Relaxed structures: Ge2HfN4

In Ge2HfN4, one N atom in 16 (site 4 of 4) was replaced by C or O. All runs used one cell of 28 atoms, in which the atoms and the lattice relaxed.

C substituting for N (site 4 of 4) in Ge2HfN4 (Cc), 1 in 16, spin-polarized, relaxed in PBEsol:
28
Lattice="-0.0445 -3.0737 5.6643 -4.8971 -4.325 -2.7973 5.0014 -4.3752 -2.9024" pbc="T T T"
Ge 1.101 -8.093 -4.175
N -2.255 -6.449 -4.176
N -0.083 -8.142 -2.714
N 0.213 -5.165 -2.716
N 2.677 -5.264 -1.493
N -2.619 -5.065 -1.381
Hf -0.701 -9.849 -1.201
Hf 0.855 -6.9 -1.191
Hf -0.76 -4.002 -1.195
Ge -2.963 -6.583 -0.463
Ge 3.031 -3.657 -0.496
N 0.06 -11.284 -0.013
N 0.06 -8.33 0.024
N 0.052 -5.379 -0.002
N -0.084 -2.426 -0.019
C 2.305 -9.691 1.283
N -2.272 -6.798 1.339
N 2.32 -3.839 1.317
N 2.338 -6.558 1.442
Ge -0.987 -8.216 1.483
Ge 1.046 -5.253 1.491
N -2.326 -3.64 1.462
Ge -1.042 -2.316 1.497
Ge 1.968 -8.096 2.335
Ge -1.925 -5.171 2.367
N -0.127 -5.299 2.93
N 0.145 -2.372 2.945
Hf 0.766 -4.071 4.49

O substituting for N (site 4 of 4) in Ge2HfN4 (Cc), 1 in 16, relaxed in PBEsol:
28
Lattice="0.0018 -3.0178 5.6858 -4.943 -4.3888 -2.9253 4.9541 -4.4003 -2.9286" pbc="T T T"
Ge 1.008 -8.226 -4.369
N -2.333 -6.496 -4.265
Ge 1.99 -5.041 -3.267
N -0.096 -8.119 -2.867
N 0.128 -5.168 -2.797
N 2.649 -5.257 -1.395
N -2.62 -5.089 -1.402
Hf -0.748 -9.87 -1.333
Hf 0.794 -6.908 -1.269
Hf -0.798 -3.981 -1.252
Ge -3.001 -6.639 -0.565
Ge 3.026 -3.631 -0.459
N 0.025 -11.319 -0.165
N -0.016 -8.355 -0.107
N 0.016 -5.384 -0.042
N -0.123 -2.414 -0.042
N -2.294 -6.822 1.228
N 2.314 -3.827 1.338
Ge -0.997 -8.225 1.394
Ge 1.04 -5.252 1.43
N 2.348 -6.548 1.464
N -2.336 -3.616 1.46
Ge -1.035 -2.293 1.504
Ge -1.875 -5.219 2.155
N -0.143 -5.274 2.883
N 0.15 -2.328 2.95
O -2.599 -5.544 3.901
Hf 0.752 -4.053 4.464
